Relaxed structures: SnGe9

Hydrostatic pressure was applied to SnGe9. The atoms and the lattice relaxed at each pressure.

SnGe9 (Imm2), at 2 GPa, relaxed in PBEsol (GPAW):
{"group": "Imm2", "cell": {"a": 4.042, "b": 20.216, "c": 5.714}, "sites": [["Ge", "2a", 0, 0, 0.0284], ["Ge", "4d", 0, 0.103, 0.2506], ["Ge", "4d", 0, 0.1997, 0.9931], ["Ge", "4d", 0, 0.2969, 0.2488], ["Ge", "4d", 0, 0.3935, 0.9933], ["Sn", "2b", 0, 0.5, 0.2499]]}

SnGe9 (Imm2), at 4 GPa, relaxed in PBEsol (GPAW):
{"group": "Imm2", "cell": {"a": 4.008, "b": 20.044, "c": 5.663}, "sites": [["Ge", "2a", 0, 0, 0.0287], ["Ge", "4d", 0, 0.103, 0.2508], ["Ge", "4d", 0, 0.1996, 0.9929], ["Ge", "4d", 0, 0.2967, 0.249], ["Ge", "4d", 0, 0.3934, 0.9933], ["Sn", "2b", 0, 0.5, 0.2496]]}

SnGe9 (Imm2), at 6 GPa, relaxed in PBEsol (GPAW):
{"group": "Imm2", "cell": {"a": 3.977, "b": 19.894, "c": 5.619}, "sites": [["Ge", "2a", 0, 0, 0.9711], ["Ge", "4d", 0, 0.103, 0.7491], ["Ge", "4d", 0, 0.1995, 0.0074], ["Ge", "4d", 0, 0.2965, 0.7509], ["Ge", "4d", 0, 0.3932, 0.0067], ["Sn", "2b", 0, 0.5, 0.7508]]}
